Relaxed structures: CdTe

One point defect at a time was put into CdTe: Te-on-Cd antisite; Te vacancy; Cd-on-Te antisite. The perfect cell has 36 atoms. Its lattice was held, and the atoms relaxed.

A neutral Te-on-Cd antisite in CdTe (P63mc), 36-atom cell, relaxed in r2SCAN (VASP):
{"group": "R3m", "cell": {"a": 13.896, "c": 22.792}, "sites": [["Cd", "3a", 0, 0, 0.4487], ["Cd", "3a", 0, 0, 0.7775], ["Cd", "9b", 0.1054, 0.2108, 0.2829], ["Cd", "9b", 0.1079, 0.5539, 0.6055], ["Cd", "9b", 0.1094, 0.5547, 0.2784], ["Cd", "18c", 0.0042, 0.3364, 0.4484], ["Te", "3a", 0, 0, 0.072], ["Te", "3a", 0, 0, 0.2355], ["Te", "3a", 0, 0, 0.573], ["Te", "3a", 0, 0, 0.9012], ["Te", "9b", 0.0904, 0.5452, 0.7306], ["Te", "9b", 0.1102, 0.5551, 0.4034], ["Te", "9b", 0.111, 0.2221, 0.4069], ["Te", "18c", 0.0007, 0.3384, 0.9048]]}

A neutral Te vacancy in CdTe (P63mc), 36-atom cell, relaxed in r2SCAN (VASP):
{"group": "R3m", "cell": {"a": 13.896, "c": 22.792}, "sites": [["Cd", "3a", 0, 0, 0.0783], ["Cd", "3a", 0, 0, 0.4519], ["Cd", "3a", 0, 0, 0.7768], ["Cd", "9b", 0.08, 0.1601, 0.2789], ["Cd", "9b", 0.1053, 0.5527, 0.606], ["Cd", "9b", 0.1063, 0.5531, 0.2784], ["Cd", "18c", 0.0001, 0.3347, 0.1142], ["Te", "3a", 0, 0, 0.5751], ["Te", "3a", 0, 0, 0.9028], ["Te", "9b", 0.1047, 0.5524, 0.7333], ["Te", "9b", 0.1091, 0.2181, 0.4036], ["Te", "9b", 0.1091, 0.5546, 0.4038], ["Te", "18c", 0.0069, 0.3234, 0.2386]]}

A neutral Cd-on-Te antisite in CdTe (P63mc), 36-atom cell, spin-polarized, relaxed in r2SCAN (VASP):
{"group": "R3m", "cell": {"a": 13.896, "c": 22.792}, "sites": [["Cd", "3a", 0, 0, 0.0939], ["Cd", "3a", 0, 0, 0.2397], ["Cd", "3a", 0, 0, 0.444], ["Cd", "3a", 0, 0, 0.7809], ["Cd", "9b", 0.1101, 0.5551, 0.6133], ["Cd", "9b", 0.1102, 0.2204, 0.6123], ["Cd", "9b", 0.111, 0.222, 0.2723], ["Cd", "18c", 0.0064, 0.335, 0.4459], ["Te", "3a", 0, 0, 0.5688], ["Te", "3a", 0, 0, 0.906], ["Te", "9b", 0.1059, 0.553, 0.7392], ["Te", "9b", 0.1103, 0.2206, 0.737], ["Te", "9b", 0.1105, 0.221, 0.3996], ["Te", "18c", 0.0039, 0.3346, 0.57]]}
